Relaxed structures: CaGa2

The crystal structure of CaGa2 was changed from R-3m to I41/amd, P-3m1 or P6/mmm. The composition was held, and the atoms and the lattice relaxed within each structure's symmetry.

CaGa2 (R-3m), relaxed in PBEsol (VASP) (doubtful):
{"group": "R-3m", "cell": {"a": 4.226, "c": 27.892}, "sites": [["Ca", "6c", 0, 0, 0.0737], ["Ga", "6c", 0, 0, 0.1815], ["Ga", "6c", 0, 0, 0.3288]]}

CaGa2 (I41/amd), relaxed in PBEsol (VASP) (doubtful):
{"group": "I4_1/amd", "origin": 2, "cell": {"a": 4.206, "c": 14.934}, "sites": [["Ca", "4a", 0, 0.25, 0.875], ["Ga", "8e", 0, 0.25, 0.2921]]}

CaGa2 (P6/mmm), started as P6/mmm, unstable to distortion according to a learned potential, relaxed in PBEsol (VASP) (doubtful):
{"group": "P6/mmm", "cell": {"a": 4.342, "c": 3.891}, "sites": [["Ca", "1a", 0, 0, 0], ["Ga", "2d", "1/3", "2/3", 0.5]]}
